Orthorhombic Zr2WReS8 from first principles

Zr2WReS8 was derived from Zr2WMoS8 (Pmm2; itself made from MoS2 by substitution) by replacing Mo by Re.

Method
r2SCAN+D3(BJ): meta-GGA DFT (VASP), gave the structure
rev-vdW-DF2: plane-wave DFT (VASP), relaxed for itself

Computing times, on virtual CPUs of a shared Intel Xeon server
Method | k-points | One run
r2SCAN+D3(BJ) (VASP) | 10×3×6 | not given
r2SCAN+D3(BJ) (GPAW) | 10×3×6 | 4.1 min on 8 CPUs
rev-vdW-DF2 (VASP) | 10×3×6 | not given
r2SCAN+rVV10 (VASP) | 10×3×6 | not given
r2SCAN-L (VASP) | 10×3×6 | not given
One run is the wall time to compute the 12-atom cell from scratch, at fixed geometry with those k-points, plus any analysis of its bands, orbitals and charges, which differs between methods.

The formation energy's elemental references include the S8 molecule. The density of states is a broadened average over interpolated bands, and can be 20% or more from the value at the Fermi level itself.

Properties
Property | Method and value
Formation energy (eV/atom) | r2SCAN+D3(BJ) gives −1.163, rev-vdW-DF2 gives −1.107
Volume per atom (Å³) | r2SCAN+D3(BJ) gives 19.81, rev-vdW-DF2 gives 19.68
Density of states within 0.4 eV of E_F (states/eV per atom) | r2SCAN+D3(BJ) gives 0.36, rev-vdW-DF2 gives 0.44

It has no band gap in r2SCAN+D3(BJ), and the states at the Fermi level are mainly W d, S p and Zr d.

Structure
The crystal is orthorhombic (Pmm2). Its primitive cell in POSCAR format:
Zr2WReS8
1.0
3.3101 0 0
0 12.2665 0
0 0 5.855
S Zr Re W
8 2 1 1
Direct
0.5 0.3681 0.1555
0.5 0.1294 0.849
0.5 0.6319 0.1555
0.5 0.8706 0.849
0 0.3767 0.6847
0 0.1223 0.3104
0 0.6233 0.6847
0 0.8777 0.3104
0 0 0.6732
0 0.5 0.3211
0.5 0 0.1583
0.5 0.5 0.848